Triclinic CsVAsPS7 from first principles

CsVAsPS7 was derived from CsVP2S7 (C2) by replacing 50% of the P by As in an ordered pattern.

How was it computed?
The geometry is from HSE06 (VASP, 500 eV cutoff). Values from r2SCAN (VASP) follow a separate relaxation.

Computing times, on virtual CPUs of a shared Intel Xeon server
Method | k-points | One run
HSE06 (VASP) | 2×2×2 | not given
r2SCAN (VASP) | 5×5×5 | not given
TM (VASP) | 5×5×5 | not given
PBEsol+DMFT (w2dynamics) | 6×6×6 | 33 min on 8 CPUs
One run is the wall time to compute the 11-atom cell from scratch, at fixed geometry with those k-points, plus any analysis of its bands, orbitals and charges, which differs between methods. Semilocal runs correct the energies, forces and stresses of HSE06 (VASP) for a coarse k-mesh, and a single run's time leaves them out. DMFT's k-points and times are for primitive cells, which can have fewer atoms, and one run covers its bands and all the iterations of its loop.

The formation energy's elemental references include orthorhombic P and the S8 molecule. The HSE06 k-mesh is coarse, which can put its gap about 0.1 eV off. The spins were started parallel, and another order may lie lower.

What does the calculation predict?
Property | HSE06 | r2SCAN
Band gap (eV) | 2.35 | 0.73
Formation energy (eV/atom) | −0.703 | −0.704
Spin moment per atom (μB) | 0.18 | 0.18
Volume per atom (Å³) | 27.69 | 26.75

In HSE06 the valence edge is mainly S p and V d; the conduction edge is mainly V d. Local-orbital PBEsol in the program GPAW disagrees on the band gap, giving 0.00 eV. PBEsol in the program VASP disagrees on the band gap, giving 0.12 eV. Dynamical mean-field theory (PBEsol+DMFT in w2dynamics; U = 4.9 eV and J = 0.64 eV on V d; a static U of 2 eV on As p and 2 eV on P p and 3 eV on S p) describes the paramagnet at 600 K. Such results depend on U and J, and some true Mott insulators stay metals. The paramagnet is a bad metal, in which d electrons of V scatter too strongly to form quasiparticles, so it has no mass enhancement. It has unscreened d moments of up to 2.0 μB.

What is known of its stability?
At 0 K, the machine-learned potential PET-OMat-S finds no imaginary vibration in a supercell of 44 atoms.

Where are the atoms?
data_CsVAsPS7
_symmetry_space_group_name_H-M 'P1'
_symmetry_Int_Tables_number 1
_cell_length_a 6.525
_cell_length_b 6.645
_cell_length_c 7.127
_cell_angle_alpha 92.86
_cell_angle_beta 96.14
_cell_angle_gamma 96.66
loop_
_atom_site_label
_atom_site_fract_x
_atom_site_fract_y
_atom_site_fract_z
As1 0.5517 0.0601 0.4267
P1 0.9563 0.4469 0.575
S1 0.8991 0.1348 0.4829
S2 0.4112 0.2999 0.295
S3 0.7157 0.527 0.7026
S4 0.2121 0.4589 0.7614
S5 0.5229 0.7936 0.2397
S6 0.0489 0.6029 0.3572
S7 0.4426 0.9358 0.6764
V1 0.4004 0.6046 0.505
Cs1 0.9997 0.975 0.9782